Relaxed structures from a DFT study of Ag on Y's site in Y2O3 (Ia-3)

They can include metastable forms and reference structures, such as a clean host or a free molecule. Learned potentials proposed many of the starting structures, and made any amorphous part.

A periodic cell (AgO48Y31, charge +1, atomic moments summing to 0.9 μB), relaxed in r2SCAN:
80
Lattice="0 0 -10.6087 0 10.6087 0 10.6087 0 0" pbc="T T T"
Y 7.944 2.292 -10.582
Y 2.642 2.987 -10.57
O 9.219 9.326 -9.695
O 3.82 1.383 -9.577
O 6.795 3.926 -9.568
O 1.488 6.708 -9.574
O 6.349 6.817 -9.253
O 1.306 9.689 -9.26
O 9.547 1.525 -9.201
O 1.036 3.831 -9.225
O 4.209 9.122 -9.235
O 6.677 1.034 -9.112
O 3.908 4.254 -9.125
O 9.227 6.406 -9.127
Y 5.305 2.657 -8.299
Y 0.012 7.973 -8.345
Y 2.988 0.037 -7.967
Y 8.32 0.014 -7.962
Y 2.301 5.316 -7.954
Y 7.609 5.319 -7.962
Y 0.021 2.662 -7.602
Y 5.286 7.959 -7.624
O 1.377 1.034 -6.786
O 9.229 4.264 -6.81
O 3.919 6.347 -6.804
O 6.68 9.568 -6.819
O 4.247 1.488 -6.693
O 6.348 3.813 -6.692
O 1.029 6.817 -6.702
O 9.561 9.118 -6.732
O 9.113 1.374 -6.359
O 6.783 6.685 -6.362
O 3.79 9.238 -6.362
O 1.498 3.928 -6.342
Y 2.65 2.3 -5.288
Y 7.949 2.991 -5.313
Y 5.298 5.298 -5.311
Y 10.603 5.299 -5.311
Y 2.648 7.606 -5.308
Y 7.947 8.297 -5.333
Y 5.298 10.603 -5.311
Y 10.603 10.603 -5.311
O 6.808 1.359 -4.258
O 3.814 3.912 -4.259
O 9.099 6.67 -4.28
O 1.484 9.223 -4.261
O 1.036 1.48 -3.889
O 9.567 3.78 -3.92
O 4.25 6.783 -3.93
O 6.35 9.109 -3.928
O 3.916 1.029 -3.802
O 6.678 4.25 -3.817
O 1.367 6.334 -3.811
O 9.22 9.564 -3.835
Y 5.311 2.638 -2.998
Y 10.576 7.935 -3.019
Y 2.987 5.279 -2.659
Y 8.298 5.282 -2.668
Y 2.277 10.584 -2.659
Y 7.609 10.56 -2.653
Y 10.585 2.625 -2.276
Y 5.292 7.94 -2.322
O 1.37 4.189 -1.496
O 6.689 6.343 -1.496
O 3.919 9.563 -1.509
O 9.29 0.909 -1.36
O 6.388 1.476 -1.386
O 4.249 3.78 -1.369
O 9.562 6.767 -1.396
O 1.051 9.073 -1.42
O 3.801 6.672 -1.054
O 9.107 3.889 -1.047
O 6.777 9.214 -1.044
O 1.377 1.271 -0.926
Y 7.955 7.61 -0.051
Y 5.298 5.299 -0.006
Y 10.603 5.298 -0.007
Y 2.652 8.304 -0.038
Y 5.299 10.603 -0.006
Ag 10.602 10.603 -0.006
